Relaxed structures: Mn3Fe3Co2

In Mn3Fe3Co2, one Mn atom in 12 (next to 4 Fe and 4 Mn) was replaced by V, Cr or Ag. All runs used one cell of 32 atoms, in which the atoms and the lattice relaxed.

V substituting for Mn (next to 4 Fe and 4 Mn) in Mn3Fe3Co2 (P-4m2), 1 in 12, spin-polarized, relaxed in PBEsol (doubtful):
{"group": "I-4m2", "cell": {"a": 7.932, "c": 11.242}, "sites": [["Co", "8g", 0.2486, 0.2486, 0.5], ["Co", "8h", 0.25, 0.25, 0.25], ["Fe", "2c", 0, 0.5, 0.25], ["Fe", "2d", 0, 0.5, 0.75], ["Fe", "4e", 0, 0, 0.2511], ["Fe", "8i", 0, 0.249, 0.1279], ["Fe", "8i", 0, 0.2493, 0.628], ["Mn", "2b", 0, 0, 0.5], ["Mn", "4f", 0, 0.5, 0.0009], ["Mn", "8i", 0, 0.2509, 0.3777], ["Mn", "8i", 0, 0.2527, 0.8769], ["V", "2a", 0, 0, 0]]}

Cr substituting for Mn (next to 4 Fe and 4 Mn) in Mn3Fe3Co2 (P-4m2), 1 in 12, spin-polarized, relaxed in PBEsol (doubtful):
{"group": "I-4m2", "cell": {"a": 7.918, "c": 11.241}, "sites": [["Co", "8g", 0.2493, 0.2493, 0.5], ["Co", "8h", 0.2499, 0.2501, 0.25], ["Cr", "2a", 0, 0, 0], ["Fe", "2c", 0, 0.5, 0.25], ["Fe", "2d", 0, 0.5, 0.75], ["Fe", "4e", 0, 0, 0.2506], ["Fe", "8i", 0, 0.2497, 0.1278], ["Fe", "8i", 0, 0.2502, 0.6278], ["Mn", "2b", 0, 0, 0.5], ["Mn", "4f", 0, 0.5, 0.0007], ["Mn", "8i", 0, 0.2502, 0.3779], ["Mn", "8i", 0, 0.2505, 0.8777]]}

Ag substituting for Mn (next to 4 Fe and 4 Mn) in Mn3Fe3Co2 (P-4m2), 1 in 12, spin-polarized, relaxed in PBEsol (doubtful):
{"group": "I-4m2", "cell": {"a": 7.989, "c": 11.296}, "sites": [["Ag", "2a", 0, 0, 0], ["Co", "8g", 0.2489, 0.2489, 0.5], ["Co", "8h", 0.2498, 0.2502, 0.75], ["Fe", "2c", 0, 0.5, 0.25], ["Fe", "2d", 0, 0.5, 0.75], ["Fe", "4e", 0, 0, 0.2503], ["Fe", "8i", 0, 0.2477, 0.3719], ["Fe", "8i", 0, 0.2563, 0.8684], ["Mn", "2b", 0, 0, 0.5], ["Mn", "4f", 0, 0.5, 0.5004], ["Mn", "8i", 0, 0.2495, 0.6218], ["Mn", "8i", 0, 0.2616, 0.1263]]}
